Computed properties of MnVAsPb (P3m1)

This crystal was built from MnVAsSb (P3m1; itself made from CrAs by substitution) by replacing Sb by Pb.

Method
We optimised the atoms and lattice with plane-wave PBEsol in VASP, keeping the symmetry.

Computing times, on virtual CPUs of a shared Intel Xeon server
Method | k-points | One run
PBEsol (VASP) | 13×13×7 | 3.9 min on 1 CPU
One run is the wall time to compute the 4-atom cell from scratch, at fixed geometry with those k-points, plus any analysis of its bands, orbitals and charges, which differs between methods.

The cell's proportions changed by 38% as it relaxed. The formation energy's elemental references include antiferromagnetic fcc Mn. The Fermi velocity is from interpolated bands, which at times puts it 10 to 20% too low. The density of states is a broadened average over interpolated bands, and can be 20% or more from the value at the Fermi level itself. Bulk MnVAsPb was computed with parallel spins. At its relaxed geometry under PBEsol, the lower of two antiparallel starts ends within 15 meV per magnetic atom, so the true order is left open.

Structure
data_MnVAsPb
_symmetry_space_group_name_H-M 'P3m1'
_symmetry_Int_Tables_number 156
_cell_length_a 3.266
_cell_length_b 3.266
_cell_length_c 7.34
_cell_angle_alpha 90
_cell_angle_beta 90
_cell_angle_gamma 120
loop_
_atom_site_label
_atom_site_fract_x
_atom_site_fract_y
_atom_site_fract_z
V1 0 0 0.5423
Mn1 0 0 0.9583
As1 0.6667 0.3333 0.7537
Pb1 0.3333 0.6667 0.2457

Stability
In PBEsol it is unstable against its elements.

Properties
Formation energy (eV/atom): PBEsol gives 0.066
Spin moment per atom (μB): PBEsol gives 0.74
Volume per atom (Å³): PBEsol gives 16.95
Density of states at E_F (states/eV per atom): PBEsol gives 0.74
Mean Fermi velocity (10⁵ m/s): PBEsol gives 1.8

It has no band gap in PBEsol, and the states at the Fermi level are mainly V d and Mn d. The machine-learned potential SevenNet-l3i5 has no result, as it relaxes the crystal to another structure.